Tetragonal TiPbSe from first principles

This crystal was modelled from HfGeSe (P4/nmm) by replacing Hf by Ti, then replacing Ge by Pb.

Method
VASP relaxed the cell in PBEsol, with PBE PAW potentials (Ti_sv, Se, Pb_d), a 500 eV cutoff, Gaussian smearing of 0.1 eV. A copy was also relaxed with the machine-learned potential PET-OMAD-S, r2SCAN (VASP) and LDA (GPAW).

Computing times, on virtual CPUs of a shared AMD EPYC server
Method | k-points | One run
PBEsol (VASP) | 11×11×5 | not given
LDA (GPAW) | 11×11×5 | 3.4 min on 4 CPUs
r2SCAN (VASP) | 11×11×5 | not given
HSE06 (VASP) | 6×6×3 | not given
PET-OMAD-S | n/a | under 1 s on 1 CPU
One run is the wall time to compute the 6-atom cell from scratch, at fixed geometry with those k-points, plus any analysis of its bands, orbitals and charges, which differs between methods.

A machine-learned potential finds that this structure, once disturbed, distorts and gains at least 148 meV per atom. The density of states is a broadened average over interpolated bands, and can be 20% or more from the value at the Fermi level itself.

Structure
{"space_group": "P4/nmm (No. 129, origin choice 1)", "abc_angstrom": [4.002, 4.002, 7.969], "angles": [90, 90, 90], "sites": [["Pb", "2a", 0, 0, 0], ["Se", "2c", 0, 0.5, 0.3814], ["Ti", "2c", 0.5, 0, 0.2914]]}

Properties
Property | Method and value
Formation energy (eV/atom) | PBEsol gives −0.295, PET-OMAD-S gives −0.286, r2SCAN gives −0.357, LDA gives −0.340
Volume per atom (Å³) | PBEsol gives 21.27, PET-OMAD-S gives 21.30, r2SCAN gives 21.97, LDA gives 20.53
Density of states at E_F (states/eV per atom) | PBEsol gives 0.62, r2SCAN gives 0.59, LDA gives 0.59
Highest phonon at Γ (cm⁻¹) | PBEsol gives 262, PET-OMAD-S gives 269

It has no band gap in PBEsol, and the states at the Fermi level are mainly Ti d.

Stability
At 0 K, PBEsol finds it unstable, with imaginary vibration at the zone centre (down to 48i cm⁻¹).